Relaxed structures: Cu3Sn

In Cu3Sn, one Cu atom in 18 was replaced by Ge, In or Pb. All runs used one cell of 24 atoms, in which the atoms and the lattice relaxed.

Ge substituting for Cu in Cu3Sn (P63/mmc), 1 in 18, relaxed in r2SCAN:
24
Lattice="2.8113 -4.868 -4.2241 -5.617 0 -4.2204 2.8113 4.868 -4.2241" pbc="T T T"
Cu -1.356 -0.768 -9.482
Cu 1.337 -0.782 -9.489
Cu 0.029 1.456 -9.473
Cu -1.623 -4.188 -7.382
Sn 2.928 -1.695 -7.431
Ge 0.003 -1.075 -7.39
Cu 4.273 0.687 -7.377
Cu -1.432 0.902 -7.387
Cu 1.439 0.902 -7.393
Sn 0.003 3.282 -7.39
Sn -2.921 -1.695 -7.349
Cu -2.772 3.296 -7.339
Sn 0.031 -3.3 -5.365
Cu 2.812 -3.315 -5.28
Cu -1.331 -0.782 -5.291
Cu 1.363 -0.768 -5.298
Cu -4.361 -0.745 -5.272
Cu -0.023 1.456 -5.307
Sn 2.812 1.649 -5.28
Cu 1.556 4.123 -5.284
Sn -2.836 1.568 -5.191
Cu -0.032 -1.572 -3.217
Cu -1.182 0.68 -3.174
Cu 1.351 0.687 -3.183

Ge substituting for Cu in Cu3Sn (P63/mmc), 1 in 18, relaxed in PBEsol:
24
Lattice="2.7985 -4.8274 -4.2129 -5.588 0 -4.207 2.7985 4.8274 -4.2129" pbc="T T T"
Cu -1.35 -0.761 -9.458
Cu 1.329 -0.776 -9.469
Cu 0.029 1.451 -9.446
Cu -1.6 -4.14 -7.361
Sn 2.91 -1.672 -7.414
Ge 0.005 -1.112 -7.369
Cu 4.259 0.689 -7.359
Cu -1.414 0.879 -7.368
Cu 1.424 0.879 -7.37
Sn 0.005 3.252 -7.369
Sn -2.899 -1.672 -7.325
Cu -2.761 3.271 -7.32
Sn 0.03 -3.276 -5.338
Cu 2.799 -3.282 -5.266
Cu -1.318 -0.776 -5.269
Cu 1.36 -0.761 -5.281
Cu -4.336 -0.739 -5.252
Cu -0.018 1.451 -5.292
Sn 2.799 1.634 -5.266
Cu 1.548 4.088 -5.273
Sn -2.818 1.552 -5.188
Cu -0.027 -1.556 -3.205
Cu -1.188 0.687 -3.165
Cu 1.339 0.689 -3.172

In substituting for Cu in Cu3Sn (P63/mmc), 1 in 18, relaxed in r2SCAN:
24
Lattice="2.8225 -4.8393 -4.2848 -5.6388 0 -4.2807 2.8225 4.8393 -4.2848" pbc="T T T"
Cu 1.364 -0.753 -9.691
Cu -1.393 -0.748 -9.667
Cu 0.036 1.446 -9.622
Cu -1.48 -4.074 -7.499
Sn 2.975 -1.647 -7.549
In 0.004 -1.409 -7.496
Cu 4.42 0.694 -7.476
Cu -1.365 0.863 -7.536
Cu 1.372 0.863 -7.456
Sn 0.004 3.238 -7.496
Cu -2.752 3.338 -7.487
Sn -2.968 -1.647 -7.443
Sn -2.852 1.525 -5.454
Cu 2.823 -3.288 -5.356
Cu -0.029 1.446 -5.371
Sn 2.823 1.632 -5.356
Cu 1.562 4.109 -5.373
Sn 0.037 -3.315 -5.254
Cu -1.357 -0.753 -5.301
Cu -4.377 -0.73 -5.334
Cu 1.401 -0.748 -5.325
Cu -0.063 -1.502 -3.22
Cu 1.226 0.694 -3.236
Cu -1.335 0.766 -3.208

In substituting for Cu in Cu3Sn (P63/mmc), 1 in 18, relaxed in PBEsol:
24
Lattice="2.8061 -4.8042 -4.2711 -5.6047 0 -4.2661 2.8061 4.8042 -4.2711" pbc="T T T"
Cu 1.352 -0.753 -9.659
Cu -1.384 -0.747 -9.632
Cu 0.038 1.446 -9.59
Cu -1.462 -4.036 -7.473
Sn 2.957 -1.629 -7.527
In 0.004 -1.418 -7.472
Cu -1.352 0.847 -7.514
Sn 0.004 3.215 -7.472
Cu -2.736 3.313 -7.463
Sn -2.948 -1.629 -7.416
Cu 4.395 0.694 -7.449
Cu 1.361 0.847 -7.429
Cu -0.03 1.446 -5.353
Sn -2.833 1.511 -5.444
Cu 1.552 4.079 -5.359
Cu 2.807 -3.255 -5.338
Cu -1.343 -0.753 -5.284
Cu -4.349 -0.725 -5.313
Cu 1.393 -0.747 -5.311
Sn 2.807 1.62 -5.338
Sn 0.036 -3.294 -5.228
Cu -0.061 -1.491 -3.209
Cu 1.219 0.694 -3.228
Cu -1.335 0.768 -3.199

Pb substituting for Cu in Cu3Sn (P63/mmc), 1 in 18, relaxed in r2SCAN:
24
Lattice="2.8775 -4.8964 -4.2773 -5.726 0 -4.258 2.8775 4.8964 -4.2773" pbc="T T T"
Cu 1.499 -0.756 -9.684
Cu -1.515 -0.736 -9.651
Cu 0.07 1.381 -9.586
Sn 3.095 -1.718 -7.584
Cu -1.552 -4.164 -7.475
Pb 0.017 -1.311 -7.474
Cu 4.515 0.664 -7.461
Cu -1.418 0.989 -7.518
Sn 0.017 3.283 -7.474
Sn -3.061 -1.718 -7.364
Cu 1.451 0.989 -7.43
Cu -2.777 3.367 -7.413
Cu -0.036 1.381 -5.362
Sn -2.921 1.505 -5.417
Cu 1.639 4.179 -5.37
Sn 0.077 -3.391 -5.253
Cu 2.88 -3.289 -5.345
Cu -1.466 -0.756 -5.264
Cu -4.482 -0.718 -5.301
Cu 1.549 -0.736 -5.297
Sn 2.88 1.69 -5.345
Cu -0.066 -1.53 -3.257
Cu -1.292 0.732 -3.195
Cu 1.244 0.664 -3.229

Pb substituting for Cu in Cu3Sn (P63/mmc), 1 in 18, relaxed in PBEsol:
24
Lattice="2.8591 -4.8433 -4.2715 -5.6909 0 -4.2533 2.8591 4.8433 -4.2715" pbc="T T T"
Cu 1.457 -0.757 -9.677
Cu -1.48 -0.731 -9.638
Cu 0.078 1.4 -9.576
Sn 3.069 -1.674 -7.57
Cu -1.511 -4.1 -7.466
Pb 0.016 -1.365 -7.464
Cu -1.388 0.942 -7.522
Sn 0.016 3.248 -7.464
Sn -3.037 -1.674 -7.359
Cu 4.509 0.668 -7.446
Cu 1.42 0.942 -7.407
Cu -2.759 3.33 -7.419
Cu -0.046 1.4 -5.353
Sn -2.898 1.481 -5.447
Cu 1.626 4.132 -5.367
Cu 2.861 -3.241 -5.338
Cu -1.426 -0.757 -5.252
Cu -4.453 -0.712 -5.291
Cu 1.512 -0.731 -5.291
Sn 2.861 1.662 -5.338
Sn 0.071 -3.362 -5.211
Cu -0.069 -1.513 -3.239
Cu -1.316 0.743 -3.191
Cu 1.214 0.668 -3.23
